Sn8SSe3Te4 (C2/m)

This crystal was derived from Pb8SSe3Te4 (C2/m; itself made from Pb2SeTe by substitution) by replacing Pb by Sn.

How was it computed?
We optimised the atoms and lattice with plane-wave PBEsol, keeping the symmetry. For comparison we relaxed it with the machine-learned potential PET-MAD-S 1.6.

Computing times, on virtual CPUs of a shared Intel Xeon (Granite Rapids) server
Method | k-points | One run
PBEsol | 5×5×5 | 4.2 min on 2 CPUs
PET-MAD-S 1.6 | n/a | under 1 s on 1 CPU
One run is the wall time to compute the 16-atom cell from scratch, at fixed geometry with those k-points, plus any analysis of its bands, orbitals and charges, which differs between methods.

The formation energy's elemental references include the S8 molecule.

Where are the atoms?
The crystal is monoclinic (C2/m). Its primitive cell in extended XYZ format, in Å:
16
Lattice="7.438 -4.3143 -0.012 7.438 4.3143 -0.012 -2.493 0 7.0436" pbc="T T T"
S -1.247 0 3.522
Se 7.438 -2.163 -0.012
Se 7.438 2.163 -0.012
Se 6.191 0 3.51
Te 2.472 -2.157 3.516
Te 2.472 2.157 3.516
Te 3.717 0 0.044
Te 8.666 0 6.976
Sn 7.298 -2.204 5.202
Sn 5.085 2.204 1.818
Sn 7.298 2.204 5.202
Sn 5.085 -2.204 1.818
Sn 8.569 0 1.694
Sn 11.306 0 5.264
Sn 1.077 0 1.756
Sn 3.814 0 5.326

What is known of its stability?
At 0 K, PET-MAD-S 1.6 finds it unstable, with imaginary vibration at the zone centre (down to 70i cm⁻¹).

What does the calculation predict?
Method | Formation energy (eV/atom) | Volume per atom (Å³) | Bulk modulus (GPa)
PBEsol | −0.363 | 28.24 | n/a
PET-MAD-S 1.6 | −0.337 | 29.54 | 43

It has no band gap in PBEsol.